Relaxed structures: AlGa2N3

Films of AlGa2N3 with (100) faces were cut to different thicknesses. Each has the bulk's composition, and bare surfaces. Indices refer to the conventional cell of the ordered crystal (Cmc21). On the hexagonal axes of the simpler crystal in which Ga and Al aren't told apart, (100) is of the type {11-20}. The in-plane lattice was held at the bulk's, and all atoms relaxed.

The (100) surface of AlGa2N3 (Cmc21), 4.7 Å film, relaxed in r2SCAN (VASP):
12
Lattice="5.4698 0 0 0 5.1289 0 0 0 16.1397" pbc="T T F"
N 0.957 0.645 6.516
N 4.513 3.209 6.516
Ga 0.746 2.47 6.659
Ga 4.724 5.035 6.659
Al 1.853 0.04 8.07
N 3.608 0.705 8.07
Al 3.617 2.605 8.07
N 1.861 3.269 8.07
Ga 0.746 2.47 9.481
Ga 4.724 5.035 9.481
N 0.957 0.645 9.624
N 4.513 3.209 9.624

The (100) surface of AlGa2N3 (Cmc21), 4.7 Å film, relaxed in PBEsol (VASP):
12
Lattice="5.4653 0 0 0 5.1266 0 0 0 16.1397" pbc="T T F"
N 0.957 0.647 6.504
N 4.509 3.21 6.504
Ga 0.738 2.466 6.664
Ga 4.727 5.03 6.664
Al 1.847 0.043 8.07
N 3.61 0.702 8.07
Al 3.618 2.607 8.07
N 1.855 3.265 8.07
Ga 0.738 2.466 9.476
Ga 4.727 5.03 9.476
N 0.957 0.647 9.636
N 4.509 3.21 9.636

The (100) surface of AlGa2N3 (Cmc21), 9.5 Å film, relaxed in r2SCAN (VASP):
24
Lattice="5.4698 0 0 0 5.1289 0 0 0 20.8754" pbc="T T F"
N 0.939 0.642 6.525
N 4.531 3.206 6.525
Ga 0.751 2.462 6.696
Ga 4.719 5.026 6.696
Al 1.848 0.013 8.014
Al 3.621 2.577 8.014
N 3.598 0.686 8.056
N 1.872 3.251 8.056
N 0.948 0.605 9.599
N 4.522 3.169 9.599
Ga 4.557 0.003 9.655
Ga 0.912 2.568 9.655
Ga 1.822 0.003 11.221
Ga 3.647 2.568 11.221
N 3.683 0.605 11.276
N 1.787 3.169 11.276
N 0.863 0.686 12.819
N 4.606 3.251 12.819
Al 4.583 0.013 12.862
Al 0.887 2.577 12.862
Ga 3.485 2.462 14.179
Ga 1.984 5.026 14.179
N 3.674 0.642 14.35
N 1.796 3.206 14.35

The (100) surface of AlGa2N3 (Cmc21), 9.5 Å film, relaxed in PBEsol (VASP):
24
Lattice="5.4653 0 0 0 5.1266 0 0 0 20.8754" pbc="T T F"
N 0.938 0.642 6.519
N 4.527 3.206 6.519
Ga 0.742 2.455 6.707
Ga 4.723 5.019 6.707
Al 1.844 0.015 8.017
Al 3.621 2.578 8.017
N 3.601 0.683 8.058
N 1.864 3.246 8.058
N 0.943 0.609 9.606
N 4.522 3.172 9.606
Ga 4.554 0.004 9.656
Ga 0.912 2.568 9.656
Ga 1.821 0.004 11.22
Ga 3.644 2.568 11.22
N 3.676 0.609 11.269
N 1.79 3.172 11.269
N 0.868 0.683 12.817
N 4.597 3.246 12.817
Al 4.577 0.015 12.858
Al 0.888 2.578 12.858
Ga 3.475 2.455 14.168
Ga 1.99 5.019 14.168
N 3.671 0.642 14.357
N 1.795 3.206 14.357

The (100) surface of AlGa2N3 (Cmc21), 14.2 Å film, relaxed in r2SCAN (VASP):
36
Lattice="5.4698 0 0 0 5.1289 0 0 0 25.6111" pbc="T T F"
N 0.938 0.641 6.53
N 4.532 3.205 6.53
Ga 0.751 2.461 6.701
Ga 4.719 5.025 6.701
Al 1.847 0.011 8.018
Al 3.623 2.575 8.018
N 3.597 0.685 8.059
N 1.873 3.249 8.059
N 0.947 0.601 9.602
N 4.523 3.165 9.602
Ga 0.913 2.563 9.651
Ga 4.557 5.127 9.651
Ga 1.817 0 11.233
Ga 3.653 2.564 11.233
N 3.671 0.605 11.27
N 1.799 3.169 11.27
N 0.864 0.67 12.806
Al 0.897 2.562 12.806
N 4.606 3.234 12.806
Al 4.573 5.126 12.806
N 3.671 0.605 14.341
N 1.799 3.169 14.341
Ga 1.817 0 14.378
Ga 3.653 2.564 14.378
N 0.947 0.601 16.009
Ga 0.913 2.563 15.96
N 4.523 3.165 16.009
Ga 4.557 5.127 15.96
Al 1.847 0.011 17.593
N 3.597 0.685 17.552
Al 3.623 2.575 17.593
N 1.873 3.249 17.552
Ga 0.751 2.461 18.91
Ga 4.719 5.025 18.91
N 0.938 0.641 19.081
N 4.532 3.205 19.081

The (100) surface of AlGa2N3 (Cmc21), 14.2 Å film, relaxed in PBEsol (VASP):
36
Lattice="5.4653 0 0 0 5.1266 0 0 0 25.6111" pbc="T T F"
N 0.938 0.64 6.517
N 4.528 3.203 6.517
Ga 0.743 2.453 6.705
Ga 4.722 5.017 6.705
Al 1.843 0.013 8.017
Al 3.623 2.576 8.017
N 3.6 0.68 8.057
N 1.865 3.243 8.057
N 0.942 0.605 9.607
N 4.523 3.168 9.607
Ga 0.912 2.563 9.65
Ga 4.553 5.126 9.65
Ga 1.816 0.001 11.231
Ga 3.65 2.564 11.231
N 3.664 0.609 11.263
N 1.801 3.172 11.263
N 0.871 0.665 12.806
Al 0.898 2.563 12.806
N 4.594 3.228 12.806
Al 4.567 5.126 12.806
N 3.664 0.609 14.349
N 1.801 3.172 14.349
Ga 1.816 0.001 14.38
Ga 3.65 2.564 14.38
N 0.942 0.605 16.004
Ga 0.912 2.563 15.961
N 4.523 3.168 16.004
Ga 4.553 5.126 15.961
Al 1.843 0.013 17.594
N 3.6 0.68 17.554
Al 3.623 2.576 17.594
N 1.865 3.243 17.554
Ga 0.743 2.453 18.907
Ga 4.722 5.017 18.907
N 0.938 0.64 19.094
N 4.528 3.203 19.094
